Relaxed structures: Zr2Ge

Films of Zr2Ge with (100) faces were cut to different thicknesses. Each has the bulk's composition, and bare surfaces. The in-plane lattice was held at the bulk's, and all atoms relaxed.

Zr2Ge (I4/mmm), relaxed in PBEsol:
{"group": "I4/mmm", "cell": {"a": 3.898, "c": 15.333}, "sites": [["Ge", "4e", 0, 0, 0.3613], ["Zr", "4c", 0, 0.5, 0], ["Zr", "4e", 0, 0, 0.1804]]}

Zr2Ge (I4/mmm), relaxed in r2SCAN+rVV10:
{"group": "I4/mmm", "cell": {"a": 3.926, "c": 15.432}, "sites": [["Ge", "4e", 0, 0, 0.3612], ["Zr", "4c", 0, 0.5, 0], ["Zr", "4e", 0, 0, 0.1802]]}

The (100) surface of Zr2Ge (I4/mmm), 3.9 Å film, relaxed in r2SCAN:
12
Lattice="15.4714 0 0 0 3.9384 0 0 0 14.9491" pbc="T T F"
Zr 0 0 6.202
Zr 7.736 0 6.44
Ge 1.981 1.969 6.496
Ge 13.49 1.969 6.496
Zr 4.948 1.969 6.831
Zr 10.524 1.969 6.831
Zr 2.788 0 8.118
Zr 12.683 0 8.118
Ge 5.754 0 8.453
Ge 9.717 0 8.453
Zr 0 1.969 8.509
Zr 7.736 1.969 8.747

The (100) surface of Zr2Ge (I4/mmm), 3.9 Å film, relaxed in PBEsol:
12
Lattice="15.3326 0 0 0 3.8982 0 0 0 14.9491" pbc="T T F"
Zr 0 0 6.176
Zr 7.666 0 6.491
Ge 1.967 1.949 6.459
Ge 13.365 1.949 6.459
Zr 4.914 1.949 6.86
Zr 10.418 1.949 6.86
Zr 2.752 0 8.089
Zr 12.581 0 8.089
Ge 5.699 0 8.49
Ge 9.633 0 8.49
Zr 0 1.949 8.458
Zr 7.666 1.949 8.773

The (100) surface of Zr2Ge (I4/mmm), 3.9 Å film, relaxed in r2SCAN+rVV10:
12
Lattice="15.4316 0 0 0 3.9259 0 0 0 14.9491" pbc="T T F"
Zr 0 0 6.194
Zr 7.716 0 6.438
Ge 1.974 1.963 6.492
Ge 13.457 1.963 6.492
Zr 4.937 1.963 6.83
Zr 10.494 1.963 6.83
Zr 2.779 0 8.119
Zr 12.653 0 8.119
Ge 5.741 0 8.457
Ge 9.69 0 8.457
Zr 0 1.963 8.511
Zr 7.716 1.963 8.755

The (100) surface of Zr2Ge (I4/mmm), 5.8 Å film, relaxed in r2SCAN:
18
Lattice="15.4714 0 0 0 3.9384 0 0 0 16.8981" pbc="T T F"
Zr 0 0 6.143
Zr 7.736 0 6.315
Ge 2.041 1.969 6.476
Ge 13.43 1.969 6.476
Zr 4.868 1.969 6.778
Zr 10.604 1.969 6.778
Zr 2.77 0 8.449
Ge 5.702 0 8.449
Ge 9.77 0 8.449
Zr 12.701 0 8.449
Zr 0 1.969 8.449
Zr 7.736 1.969 8.449
Zr 4.868 1.969 10.12
Zr 10.604 1.969 10.12
Ge 2.041 1.969 10.422
Ge 13.43 1.969 10.422
Zr 7.736 0 10.583
Zr 0 0 10.755

The (100) surface of Zr2Ge (I4/mmm), 5.8 Å film, relaxed in PBEsol:
18
Lattice="15.3326 0 0 0 3.8982 0 0 0 16.8981" pbc="T T F"
Zr 0 0 6.194
Zr 7.666 0 6.333
Ge 2.04 1.949 6.506
Ge 13.292 1.949 6.506
Zr 4.847 1.949 6.781
Zr 10.485 1.949 6.781
Zr 2.782 0 8.449
Ge 5.665 0 8.449
Ge 9.667 0 8.449
Zr 12.551 0 8.449
Zr 0 1.949 8.449
Zr 7.666 1.949 8.449
Zr 4.847 1.949 10.117
Zr 10.485 1.949 10.117
Ge 2.04 1.949 10.392
Ge 13.292 1.949 10.392
Zr 7.666 0 10.566
Zr 0 0 10.705

The (100) surface of Zr2Ge (I4/mmm), 5.8 Å film, relaxed in r2SCAN+rVV10:
18
Lattice="15.4316 0 0 0 3.9259 0 0 0 16.8981" pbc="T T F"
Zr 0 0 6.14
Zr 7.716 0 6.315
Ge 2.038 1.963 6.479
Ge 13.394 1.963 6.479
Zr 4.859 1.963 6.773
Zr 10.573 1.963 6.773
Zr 2.764 0 8.449
Ge 5.686 0 8.449
Ge 9.746 0 8.449
Zr 12.667 0 8.449
Zr 0 1.963 8.449
Zr 7.716 1.963 8.449
Zr 4.859 1.963 10.125
Zr 10.573 1.963 10.125
Ge 2.038 1.963 10.419
Ge 13.394 1.963 10.419
Zr 7.716 0 10.583
Zr 0 0 10.758

The (100) surface of Zr2Ge (I4/mmm), 7.8 Å film, relaxed in r2SCAN:
24
Lattice="15.4714 0 0 0 3.9384 0 0 0 18.8472" pbc="T T F"
Zr 0 0 6.188
Zr 7.736 0 6.27
Ge 2.068 1.969 6.491
Ge 13.403 1.969 6.491
Zr 4.826 1.969 6.72
Zr 10.646 1.969 6.72
Zr 7.736 1.969 8.325
Ge 5.657 0 8.403
Ge 9.815 0 8.403
Zr 0 1.969 8.401
Zr 2.774 0 8.482
Zr 12.697 0 8.482
Zr 7.736 0 10.447
Ge 2.079 1.969 10.444
Zr 4.962 1.969 10.365
Zr 10.51 1.969 10.365
Ge 13.392 1.969 10.444
Zr 0 0 10.522
Zr 2.91 0 12.127
Zr 12.561 0 12.127
Ge 5.668 0 12.356
Ge 9.804 0 12.356
Zr 0 1.969 12.577
Zr 7.736 1.969 12.659

The (100) surface of Zr2Ge (I4/mmm), 7.8 Å film, relaxed in PBEsol:
24
Lattice="15.3326 0 0 0 3.8982 0 0 0 18.8472" pbc="T T F"
Zr 0 0 6.189
Zr 7.666 0 6.35
Ge 2.076 1.949 6.487
Ge 13.257 1.949 6.487
Zr 4.822 1.949 6.756
Zr 10.511 1.949 6.756
Zr 0 1.949 8.356
Zr 7.666 1.949 8.392
Zr 2.767 0 8.465
Ge 5.614 0 8.454
Ge 9.719 0 8.454
Zr 12.566 0 8.465
Ge 2.053 1.949 10.393
Zr 4.899 1.949 10.382
Zr 10.433 1.949 10.382
Ge 13.28 1.949 10.393
Zr 0 0 10.455
Zr 7.666 0 10.491
Zr 2.844 0 12.091
Zr 12.488 0 12.091
Ge 5.591 0 12.361
Ge 9.742 0 12.361
Zr 0 1.949 12.497
Zr 7.666 1.949 12.658

The (100) surface of Zr2Ge (I4/mmm), 7.8 Å film, relaxed in r2SCAN+rVV10:
24
Lattice="15.4316 0 0 0 3.9259 0 0 0 18.8472" pbc="T T F"
Zr 0 0 6.185
Zr 7.716 0 6.273
Ge 2.066 1.963 6.489
Ge 13.366 1.963 6.489
Zr 4.82 1.963 6.717
Zr 10.612 1.963 6.717
Zr 7.716 1.963 8.333
Ge 5.642 0 8.409
Ge 9.789 0 8.409
Zr 0 1.963 8.398
Zr 2.768 0 8.482
Zr 12.664 0 8.482
Zr 7.716 0 10.449
Ge 2.074 1.963 10.438
Zr 4.948 1.963 10.365
Zr 10.483 1.963 10.365
Ge 13.358 1.963 10.438
Zr 0 0 10.514
Zr 2.896 0 12.13
Zr 12.536 0 12.13
Ge 5.65 0 12.358
Ge 9.782 0 12.358
Zr 0 1.963 12.574
Zr 7.716 1.963 12.662
